Relaxed structures: InGa3Al2N6

In InGa3Al2N6, one N atom in 18 (site 3 of 6) was replaced by C or Ge. All runs used one cell of 36 atoms, in which the atoms and the lattice relaxed.

InGa3Al2N6 (P3m1), relaxed in PBE (VASP):
{"group": "P3m1", "cell": {"a": 3.242, "c": 15.895}, "sites": [["Al", "1b", "1/3", "2/3", 0.1538], ["Al", "1c", "2/3", "1/3", 0.9981], ["Ga", "1b", "1/3", "2/3", 0.5088], ["Ga", "1b", "1/3", "2/3", 0.8375], ["Ga", "1c", "2/3", "1/3", 0.6731], ["In", "1c", "2/3", "1/3", 0.3284], ["N", "1b", "1/3", "2/3", 0.0342], ["N", "1b", "1/3", "2/3", 0.3862], ["N", "1b", "1/3", "2/3", 0.7134], ["N", "1c", "2/3", "1/3", 0.1891], ["N", "1c", "2/3", "1/3", 0.5489], ["N", "1c", "2/3", "1/3", 0.8785]]}

C substituting for N (site 3 of 6) in InGa3Al2N6 (P3m1), 1 in 18, spin-polarized, relaxed in PBE (VASP):
{"group": "P31m", "cell": {"a": 5.607, "c": 16.002}, "sites": [["Al", "1a", 0, 0, 0.1529], ["Al", "2b", "1/3", "2/3", 0.152], ["Al", "3c", 0, 0.6669, 0.9975], ["C", "1a", 0, 0, 0.3883], ["Ga", "1a", 0, 0, 0.5108], ["Ga", "1a", 0, 0, 0.8375], ["Ga", "2b", "1/3", "2/3", 0.51], ["Ga", "2b", "1/3", "2/3", 0.8379], ["Ga", "3c", 0, 0.6658, 0.6743], ["In", "3c", 0, 0.6681, 0.3258], ["N", "1a", 0, 0, 0.034], ["N", "1a", 0, 0, 0.714], ["N", "2b", "1/3", "2/3", 0.0332], ["N", "2b", "1/3", "2/3", 0.3864], ["N", "2b", "1/3", "2/3", 0.7147], ["N", "3c", 0, 0.6646, 0.551], ["N", "3c", 0, 0.6647, 0.1874], ["N", "3c", 0, 0.667, 0.8787]]}

Ge substituting for N (site 3 of 6) in InGa3Al2N6 (P3m1), 1 in 18, spin-polarized, relaxed in PBE (VASP):
{"group": "P31m", "cell": {"a": 5.63, "c": 16.407}, "sites": [["Al", "1a", 0, 0, 0.8515], ["Al", "2b", "1/3", "2/3", 0.8565], ["Al", "3c", 0, 0.3317, 0.0053], ["Ga", "1a", 0, 0, 0.1626], ["Ga", "1a", 0, 0, 0.4624], ["Ga", "2b", "1/3", "2/3", 0.1596], ["Ga", "2b", "1/3", "2/3", 0.4876], ["Ga", "3c", 0, 0.341, 0.3198], ["Ge", "1a", 0, 0, 0.6042], ["In", "3c", 0, 0.3675, 0.6854], ["N", "1a", 0, 0, 0.2846], ["N", "1a", 0, 0, 0.9686], ["N", "2b", "1/3", "2/3", 0.2798], ["N", "2b", "1/3", "2/3", 0.6112], ["N", "2b", "1/3", "2/3", 0.9721], ["N", "3c", 0, 0.3312, 0.1215], ["N", "3c", 0, 0.3399, 0.8215], ["N", "3c", 0, 0.344, 0.4407]]}
